Relaxed structures: Mn4PAs3

In Mn4PAs3, a fraction x of the As atoms was replaced by Sb. Every composition used one cell of 16 atoms with 6 of these sites, and the atoms and the lattice relaxed.

Mn4PSbAs2 (Cm), spin-polarized, relaxed in r2SCAN (doubtful):
{"group": "Cm", "cell": {"a": 11.406, "b": 7.599, "c": 8.698, "beta": 130.96}, "sites": [["As", "2a", 0.0753, 0, 0.3836], ["As", "2a", 0.4678, 0.5, 0.7134], ["As", "4b", 0.3129, 0.2471, 0.8801], ["Mn", "2a", 0.0269, 0, 0.0549], ["Mn", "2a", 0.0297, 0.5, 0.0574], ["Mn", "2a", 0.2566, 0, 0.0325], ["Mn", "2a", 0.2877, 0.5, 0.0771], ["Mn", "4b", 0.0153, 0.2184, 0.54], ["Mn", "4b", 0.2691, 0.2501, 0.5392], ["P", "4b", 0.2305, 0.2535, 0.2158], ["Sb", "2a", 0.0513, 0.5, 0.3835], ["Sb", "2a", 0.4922, 0, 0.716]]}

Mn4PSb2As (Pm), spin-polarized, relaxed in PBEsol:
{"group": "Pm", "cell": {"a": 5.63, "b": 3.419, "c": 6.275, "beta": 90.3}, "sites": [["As", "1b", 0.7026, 0.5, 0.9054], ["Mn", "1a", 0.0019, 0, 0.0022], ["Mn", "1a", 0.475, 0, 0.1065], ["Mn", "1b", 0.4712, 0.5, 0.4488], ["Mn", "1b", 0.9827, 0.5, 0.6376], ["P", "1b", 0.2026, 0.5, 0.1921], ["Sb", "1a", 0.3124, 0, 0.7139], ["Sb", "1a", 0.81, 0, 0.3778]]}

Mn4PSb3 (Pm), spin-polarized, relaxed in PBEsol:
{"group": "Pm", "cell": {"a": 5.847, "b": 3.514, "c": 6.183, "beta": 90.19}, "sites": [["Mn", "1a", 0.0204, 0, 0.0092], ["Mn", "1a", 0.4517, 0, 0.1229], ["Mn", "1b", 0.0092, 0.5, 0.6011], ["Mn", "1b", 0.4767, 0.5, 0.4578], ["P", "1b", 0.1928, 0.5, 0.2144], ["Sb", "1a", 0.3081, 0, 0.712], ["Sb", "1a", 0.7973, 0, 0.3743], ["Sb", "1b", 0.7022, 0.5, 0.8927]]}
